Crystal record: TaNbPd10Ag4 (Cmmm)

This crystal was derived from NbPd5Ag2 (I4/mmm) by replacing 50% of the Nb by Ta in an ordered pattern.

How was it computed?
r2SCAN: meta-GGA DFT (our DFT code), gave the structure
HSE06: hybrid DFT (our DFT code), relaxed for itself
PBEsol: plane-wave DFT (our DFT code), relaxed for itself
MACE-MPA-0: machine-learned potential, relaxed for itself

Computing times, on virtual CPUs of a shared AMD EPYC server
Method | k-points | One run
r2SCAN (our DFT code) | 5×5×5 | 1.7 min on 1 CPU
r2SCAN (VASP) | 5×5×5 | not given
PBEsol (our DFT code) | 5×5×5 | 72 s on 1 CPU
MGGAC (VASP) | 5×5×5 | not given
r2SCAN+SOC (our DFT code) | 5×5×5 | 78 s on 6 CPUs
HSE06 (our DFT code) | 5×5×5 | 48 s on 12 CPUs
MACE-MPA-0 | n/a | under 1 s on 1 CPU
One run is the wall time to compute the 16-atom cell from scratch, at fixed geometry with those k-points, plus any analysis of its bands, orbitals and charges, which differs between methods.

HSE06 tends to make a metal's bands too wide and its moments too large, so a GGA is often nearer to measurement. The density of states is a broadened average over interpolated bands, and can be 20% or more from the value at the Fermi level itself.

Where are the atoms?
The crystal is orthorhombic (Cmmm). Its primitive cell in POSCAR format:
TaNbPd10Ag4
1.0
3.9934 3.9934 0
-3.9939 3.9939 0
-1.9967 -1.9967 7.8609
Ta Nb Pd Ag
1 1 10 4
Direct
0 0 0
0.5 0.5 0
0 0.5 0
0.5 0 0
0.3677 0.2494 0.237
0.8692 0.7506 0.237
0.1308 0.2494 0.763
0.6323 0.7506 0.763
0.8692 0.2494 0.237
0.3677 0.7506 0.237
0.6323 0.2494 0.763
0.1308 0.7506 0.763
0.7529 0.5 0.5057
0.2532 0 0.5064
0.7468 0 0.4936
0.2471 0.5 0.4943

What is known of its stability?
At 0 K, PBEsol finds no imaginary vibration at the zone centre.

What does the calculation predict?
Property | r2SCAN | HSE06 | PBEsol | MACE-MPA-0
Formation energy (eV/atom) | −0.301 | −0.388 | −0.301 | −0.293
Volume per atom (Å³) | 15.67 | 15.72 | 15.28 | 16.16
Bulk modulus (GPa) | n/a | n/a | 182 | 142
Density of states within 0.4 eV of E_F (states/eV per atom) | 0.42 | 0.33 | 0.46 | n/a
Shear modulus (GPa) | n/a | n/a | 70 | 57
Debye temperature from elasticity (K) | n/a | n/a | 325 | 294

It has no band gap in r2SCAN. It has none in HSE06 either.